Relaxed structures: Sc2Pt8GaSb

In Sc2Pt8GaSb at 3 GPa, every Ga atom was replaced by Al, In or Sn. Each began in the structure of Sc2Pt8GaSb, and the atoms and the lattice relaxed at 3 GPa within its symmetry.

Sc2Pt8AlSb (R3m), at 3 GPa, relaxed in PBEsol (VASP):
{"group": "R3m", "cell": {"a": 5.229, "c": 25.815}, "sites": [["Al", "3a", 0, 0, 0.1417], ["Pt", "3a", 0, 0, 0.3122], ["Pt", "3a", 0, 0, 0.8106], ["Pt", "9b", 0, 0.5, 0.56], ["Pt", "9b", 0.0005, 0.5002, 0.0628], ["Sb", "3a", 0, 0, 0.6143], ["Sc", "3a", 0, 0, 0.0104], ["Sc", "3a", 0, 0, 0.4923]]}

Sc2Pt8InSb (R3m), at 3 GPa, relaxed in PBEsol (VASP):
{"group": "R3m", "cell": {"a": 5.249, "c": 25.903}, "sites": [["In", "3a", 0, 0, 0.1278], ["Pt", "3a", 0, 0, 0.3151], ["Pt", "3a", 0, 0, 0.814], ["Pt", "9b", 0.1667, 0.3335, 0.8973], ["Pt", "9b", 0.1668, 0.3336, 0.3978], ["Sb", "3a", 0, 0, 0.6115], ["Sc", "3a", 0, 0, 0.0033], ["Sc", "3a", 0, 0, 0.4929]]}

Sc2Pt8SnSb (R3m), at 3 GPa, relaxed in PBEsol (VASP):
{"group": "R3m", "cell": {"a": 5.253, "c": 25.823}, "sites": [["Pt", "3a", 0, 0, 0.3134], ["Pt", "3a", 0, 0, 0.8128], ["Pt", "9b", 0.0007, 0.5003, 0.0632], ["Pt", "9b", 0.0007, 0.5004, 0.5624], ["Sb", "3a", 0, 0, 0.6189], ["Sc", "3a", 0, 0, 0.0034], ["Sc", "3a", 0, 0, 0.4965], ["Sn", "3a", 0, 0, 0.1282]]}
